Relaxed structures: TaNbTiN3

One point defect at a time was put into TaNbTiN3: Ti vacancy; Ta-on-Ti antisite; Ta vacancy. The perfect cell has 36 atoms. Its lattice was held, and the atoms relaxed.

TaNbTiN3 (P3), relaxed in PBEsol (VASP):
{"group": "P3", "cell": {"a": 5.143, "c": 2.845}, "sites": [["N", "3d", 0.3959, 0.002, 0.0001], ["Nb", "1a", 0, 0, 0.9992], ["Ta", "1b", "1/3", "2/3", 0.5003], ["Ti", "1c", "2/3", "1/3", 0.5003]]}

A neutral Ti vacancy in TaNbTiN3 (P3), 36-atom cell, relaxed in PBEsol (VASP):
{"group": "R3", "cell": {"a": 8.908, "c": 17.073}, "sites": [["N", "9b", 0.1965, 0.739, 0.8361], ["N", "9b", 0.1975, 0.74, 0.6641], ["N", "9b", 0.1994, 0.1278, 0.6675], ["N", "9b", 0.1999, 0.7354, 0.9995], ["N", "9b", 0.2006, 0.1288, 0.8345], ["N", "9b", 0.201, 0.1311, 0.4986], ["Nb", "9b", 0.0016, 0.3343, 0.666], ["Nb", "9b", 0.0027, 0.3342, 0.834], ["Ta", "9b", 0.0003, 0.6712, 0.5833], ["Ta", "9b", 0.0049, 0.6709, 0.7499], ["Ti", "3a", 0, 0, 0.2426], ["Ti", "3a", 0, 0, 0.4156], ["Ti", "3a", 0, 0, 0.5834], ["Ti", "3a", 0, 0, 0.7512], ["Ti", "3a", 0, 0, 0.9236]]}

A neutral Ta-on-Ti antisite in TaNbTiN3 (P3), 36-atom cell, relaxed in PBEsol (VASP):
{"group": "R3", "cell": {"a": 8.908, "c": 17.073}, "sites": [["N", "9b", 0.2003, 0.1307, 0.5002], ["N", "9b", 0.2003, 0.1305, 0.3334], ["N", "9b", 0.2005, 0.1309, 0.6666], ["N", "9b", 0.2006, 0.1308, 0.8332], ["N", "9b", 0.2017, 0.1305, 0.1672], ["N", "9b", 0.2017, 0.1305, 0.9995], ["Nb", "9b", 0.0005, 0.3349, 0.9999], ["Nb", "9b", 0.0007, 0.3325, 0.5], ["Ta", "3a", 0, 0, 0.0833], ["Ta", "9b", 0.0001, 0.6667, 0.25], ["Ta", "9b", 0.0007, 0.6656, 0.0834], ["Ti", "3a", 0, 0, 0.2517], ["Ti", "3a", 0, 0, 0.417], ["Ti", "3a", 0, 0, 0.5834], ["Ti", "3a", 0, 0, 0.7497], ["Ti", "3a", 0, 0, 0.915]]}

A neutral Ta vacancy in TaNbTiN3 (P3), 36-atom cell, relaxed in PBEsol (VASP):
{"group": "R3", "cell": {"a": 8.908, "c": 17.073}, "sites": [["N", "9b", 0.1937, 0.4541, 0.1695], ["N", "9b", 0.194, 0.4539, 0.9974], ["N", "9b", 0.2004, 0.4637, 0.3318], ["N", "9b", 0.2007, 0.4635, 0.4987], ["N", "9b", 0.2011, 0.0719, 0.0006], ["N", "9b", 0.2012, 0.0722, 0.1689], ["Nb", "9b", 0.0027, 0.6689, 0.9989], ["Nb", "9b", 0.004, 0.6695, 0.1677], ["Ta", "3a", 0, 0, 0.0854], ["Ta", "3a", 0, 0, 0.2591], ["Ta", "3a", 0, 0, 0.5748], ["Ta", "3a", 0, 0, 0.7478], ["Ta", "3a", 0, 0, 0.9162], ["Ti", "9b", 0.0003, 0.33, 0.9165], ["Ti", "9b", 0.0061, 0.334, 0.0833]]}
